Computed properties of Sn3SbBi3 (P-1)

The starting structure is a calculated one from the Alexandria database (agm005908464).

Method
r2SCAN: meta-GGA DFT (our DFT code), gave the structure
PBEsol: plane-wave DFT (our DFT code), relaxed for itself
PET-OMat-S: machine-learned potential, relaxed for itself
vdW-DF-cx: plane-wave DFT (VASP), at the r2SCAN geometry

Computing times, on virtual CPUs of a shared AMD EPYC server
Method | k-points | One run
r2SCAN (our DFT code) | 5×5×4 | 2.2 min on 2 CPUs
r2SCAN (VASP) | 5×5×4 | not given
PBEsol (our DFT code) | 5×5×4 | 80 s on 2 CPUs
vdW-DF-cx (VASP) | 5×5×4 | not given
SCAN (VASP) | 5×5×4 | not given
TM (VASP) | 5×5×4 | not given
HSE06 (our DFT code) | 5×5×4 | 71 s on 12 CPUs
HSE12s (our DFT code) | 5×5×4 | 81 s on 12 CPUs
PET-OMat-S | n/a | under 1 s on 1 CPU
One run is the wall time to compute the 14-atom cell from scratch, at fixed geometry with those k-points, plus any analysis of its bands, orbitals and charges, which differs between methods.

The density of states is a broadened average over interpolated bands, and can be 20% or more from the value at the Fermi level itself. The k-mesh alone can make changes of about 3% in the density of states, so its trend here is hardly resolved.

Structure
The crystal is triclinic (P-1). Its primitive cell in fractional coordinates:
a, b, c = 7.059, 7.059, 9.373 Å; α, β, γ = 90.04°, 106.77°, 102.12°
Sn 0.0493 0.1005 0.2898
Sn 0.9507 0.8995 0.7102
Sn 0.157 0.528 0.4166
Sn 0.843 0.472 0.5834
Sn 0.3769 0.1822 0.1355
Sn 0.6231 0.8178 0.8645
Sb 0.1046 0.3133 0.853
Sb 0.8954 0.6867 0.147
Bi 0.2546 0.7537 0.9987
Bi 0.7454 0.2463 0.0013
Bi 0.3128 0.9467 0.5716
Bi 0.6872 0.0533 0.4284
Bi 0.4684 0.3994 0.7121
Bi 0.5316 0.6006 0.2879

Properties
Property | Method and value
Formation energy (eV/atom) | r2SCAN gives 0.096, PBEsol gives 0.023, PET-OMat-S gives 0.064
Bulk modulus (GPa) | PET-OMat-S gives 43
Density of states within 0.4 eV of E_F (states/eV per atom) | r2SCAN gives 0.51, PBEsol gives 0.55, vdW-DF-cx gives 0.56

Stability
At 0 K, PBEsol finds a vibration that is very soft or unstable. In r2SCAN it is unstable against its elements.